Relaxed structures: CdPbAs2

One point defect at a time was put into CdPbAs2: As vacancy; Cd vacancy; As-on-Cd antisite. The perfect cell has 32 atoms. Its lattice was held, and the atoms relaxed.

A neutral As vacancy in CdPbAs2 (I-42d), 32-atom cell, relaxed in r2SCAN:
{"group": "C2", "cell": {"a": 12.438, "b": 12.438, "c": 13.876, "beta": 116.63}, "sites": [["As", "2a", 0, 0.3044, 0], ["As", "2b", 0, 0.0614, 0.5], ["As", "2b", 0, 0.5607, 0.5], ["As", "4c", 0.1167, 0.0626, 0.2426], ["As", "4c", 0.1221, 0.5643, 0.251], ["As", "4c", 0.1305, 0.8246, 0.7519], ["As", "4c", 0.1305, 0.3196, 0.749], ["As", "4c", 0.2381, 0.0619, 0.9996], ["As", "4c", 0.2491, 0.3196, 0.5024], ["Cd", "4c", 0.1905, 0.9419, 0.6228], ["Cd", "4c", 0.1946, 0.4494, 0.6281], ["Cd", "4c", 0.1947, 0.1904, 0.1339], ["Cd", "4c", 0.226, 0.6601, 0.1481], ["Pb", "4c", 0.0501, 0.9137, 0.8938], ["Pb", "4c", 0.0553, 0.6964, 0.374], ["Pb", "4c", 0.0621, 0.1902, 0.3732], ["Pb", "4c", 0.067, 0.4389, 0.8815]]}

A neutral As vacancy in CdPbAs2 (I-42d), 32-atom cell, relaxed in PBEsol:
{"group": "C2", "cell": {"a": 12.346, "b": 12.346, "c": 13.821, "beta": 116.53}, "sites": [["As", "2a", 0, 0.3022, 0], ["As", "2b", 0, 0.0592, 0.5], ["As", "2b", 0, 0.5597, 0.5], ["As", "4c", 0.1175, 0.063, 0.2413], ["As", "4c", 0.1233, 0.5634, 0.2514], ["As", "4c", 0.1307, 0.8267, 0.7531], ["As", "4c", 0.132, 0.3199, 0.7487], ["As", "4c", 0.2367, 0.0629, 0.9992], ["As", "4c", 0.2487, 0.3206, 0.5028], ["Cd", "4c", 0.1908, 0.9408, 0.6226], ["Cd", "4c", 0.1948, 0.45, 0.6282], ["Cd", "4c", 0.196, 0.1915, 0.1341], ["Cd", "4c", 0.2265, 0.6595, 0.1483], ["Pb", "4c", 0.0489, 0.913, 0.8958], ["Pb", "4c", 0.055, 0.6966, 0.3735], ["Pb", "4c", 0.0616, 0.1897, 0.3729], ["Pb", "4c", 0.0674, 0.4385, 0.8817]]}

A neutral Cd vacancy in CdPbAs2 (I-42d), 32-atom cell, relaxed in r2SCAN:
{"group": "I-4", "cell": {"a": 8.795, "c": 24.809}, "sites": [["As", "8g", 0.0003, 0.2816, 0.8011], ["As", "8g", 0.0052, 0.748, 0.3129], ["As", "8g", 0.006, 0.2477, 0.5628], ["As", "8g", 0.0066, 0.2408, 0.0659], ["Cd", "2a", 0, 0, 0], ["Cd", "2b", 0, 0, 0.5], ["Cd", "2c", 0, 0.5, 0.25], ["Cd", "8g", 0.2347, 0.7454, 0.8698], ["Pb", "4e", 0, 0, 0.2477], ["Pb", "4f", 0, 0.5, 0.0029], ["Pb", "8g", 0.2404, 0.2533, 0.8717]]}

A neutral Cd vacancy in CdPbAs2 (I-42d), 32-atom cell, relaxed in PBEsol:
{"group": "I-4", "cell": {"a": 8.73, "c": 24.731}, "sites": [["As", "8g", 0, 0.2925, 0.7974], ["As", "8g", 0.0074, 0.7469, 0.3131], ["As", "8g", 0.0082, 0.2474, 0.5627], ["As", "8g", 0.0085, 0.2375, 0.0673], ["Cd", "2a", 0, 0, 0], ["Cd", "2b", 0, 0, 0.5], ["Cd", "2c", 0, 0.5, 0.25], ["Cd", "8g", 0.2303, 0.7434, 0.8685], ["Pb", "4e", 0, 0, 0.2478], ["Pb", "4f", 0, 0.5, 0.0042], ["Pb", "8g", 0.238, 0.2552, 0.8709]]}

A neutral As-on-Cd antisite in CdPbAs2 (I-42d), 32-atom cell, relaxed in r2SCAN:
{"group": "I-4", "cell": {"a": 8.795, "c": 24.809}, "sites": [["As", "2d", 0, 0.5, 0.75], ["As", "8g", 0.004, 0.2355, 0.0664], ["As", "8g", 0.0051, 0.7356, 0.8082], ["As", "8g", 0.0058, 0.7424, 0.3138], ["As", "8g", 0.0065, 0.2495, 0.5596], ["Cd", "2a", 0, 0, 0], ["Cd", "2b", 0, 0, 0.5], ["Cd", "2c", 0, 0.5, 0.25], ["Cd", "8g", 0.2429, 0.2513, 0.6248], ["Pb", "4e", 0, 0, 0.2538], ["Pb", "4f", 0, 0.5, 0.0061], ["Pb", "8g", 0.2418, 0.7505, 0.6247]]}

A neutral As-on-Cd antisite in CdPbAs2 (I-42d), 32-atom cell, relaxed in PBEsol:
{"group": "I-4", "cell": {"a": 8.73, "c": 24.731}, "sites": [["As", "2d", 0, 0.5, 0.75], ["As", "8g", 0.006, 0.2348, 0.0661], ["As", "8g", 0.0064, 0.7379, 0.8088], ["As", "8g", 0.0068, 0.2484, 0.5596], ["As", "8g", 0.0076, 0.7404, 0.3139], ["Cd", "2a", 0, 0, 0], ["Cd", "2b", 0, 0, 0.5], ["Cd", "2c", 0, 0.5, 0.25], ["Cd", "8g", 0.2422, 0.2519, 0.6247], ["Pb", "4e", 0, 0, 0.2543], ["Pb", "4f", 0, 0.5, 0.006], ["Pb", "8g", 0.2431, 0.7504, 0.6247]]}
